Relaxed structures: SnSe

The crystal structure of SnSe was changed from Cmcm to Pnma or rocksalt. The composition was held, and the atoms and the lattice relaxed within each structure's symmetry.

SnSe (Fm-3m), relaxed in r2SCAN+rVV10:
{"group": "Fm-3m", "cell": {"a": 5.985}, "sites": [["Se", "4b", 0, 0, 0.5], ["Sn", "4a", 0, 0, 0]]}

SnSe (Fm-3m), relaxed in rVV10:
{"group": "Fm-3m", "cell": {"a": 6.112}, "sites": [["Se", "4b", 0, 0, 0.5], ["Sn", "4a", 0, 0, 0]]}
